Crystal record: TaZr2CN2 (Imm2)

This crystal was built from HfZr2CN2 (Imm2; itself made from ZrN by substitution) by replacing Hf by Ta.

Structure relaxed by r2SCAN in our DFT code. Relaxed separately: PBEsol (our DFT code).

Computing times, on virtual CPUs of a shared AMD EPYC server
Method | k-points | One run
r2SCAN (our DFT code) | 12×12×12 | 1.7 min on 1 CPU
r2SCAN (VASP) | 12×12×12 | not given
PBEsol (our DFT code) | 12×12×12 | 66 s on 1 CPU
r2SCAN+rVV10 (our DFT code) | 12×12×12 | 65 s on 1 CPU
TM (VASP) | 12×12×12 | not given
HSE06 (our DFT code) | 10×10×10 | 42 s on 8 CPUs
One run is the wall time to compute the 6-atom cell from scratch, at fixed geometry with those k-points, plus any analysis of its bands, orbitals and charges, which differs between methods.

The formation energy's elemental references include diamond-cubic C. The plasma energy is the unscreened one, from the bands' slopes on the Fermi surface, which was sampled on a fine grid of its own, and not on the k-mesh. It is not the plasmon's energy, which is shifted by transitions between bands. Among metals that have been measured, Drude fits to optical data mostly come within 10% of such values for simple and noble metals. They are up to about 40% lower for transition metals and their compounds, and lower still for strongly correlated ones. The mean over directions is a root mean square. Spin-orbit coupling can matter with Ta: in tests on metals with 5d elements, it lowered the plasma energy by 5% typically and 17% at most. The product ρλ of resistivity and mean free path follows from the Fermi surface alone, which was sampled on a fine grid of its own, and not on the k-mesh. It assumes one mean free path λ for all electrons, and gives neither ρ nor λ by itself. The smaller it is, the less resistivity a thin film's or wire's surfaces add. As a guide to real films it is rough: among metals that have been measured, fits to resistivity against thickness match it for some, and are larger for most, at times tenfold. The mean over directions is a harmonic one. Spin-orbit coupling can matter with Ta: in tests on W and Pt, it raised ρλ by 10 to 25%.

The crystal is orthorhombic (Imm2). Its primitive cell in POSCAR format:
TaZr2CN2
1.0
-3.2205 0 0
0 4.547 0
1.6103 -2.2735 -4.8406
C N Zr Ta
1 2 2 1
Direct
0.327 0.327 0.6541
0.0051 0.0051 0.0103
0.6667 0.6667 0.3333
0.3314 0.8314 0.6628
0.9944 0.4944 0.9889
0.6753 0.1753 0.3506

At 0 K, PBEsol finds an imaginary vibration in a supercell of 384 atoms, which may only come from too few k-points.

Property | Method and value
Formation energy (eV/atom) | r2SCAN gives −1.454, PBEsol gives −1.426
Volume per atom (Å³) | r2SCAN gives 11.81, PBEsol gives 11.56
Drude plasma energy (mean over directions), in eV | r2SCAN gives 6.96, PBEsol gives 7.09
Resistivity times mean free path, ρλ (mean over directions), in 10⁻¹⁶ Ω m² | r2SCAN gives 8.93, PBEsol gives 8.63

It has no band gap in r2SCAN, and the states at the Fermi level are mainly Zr d and Ta d. It has none in HSE06 either.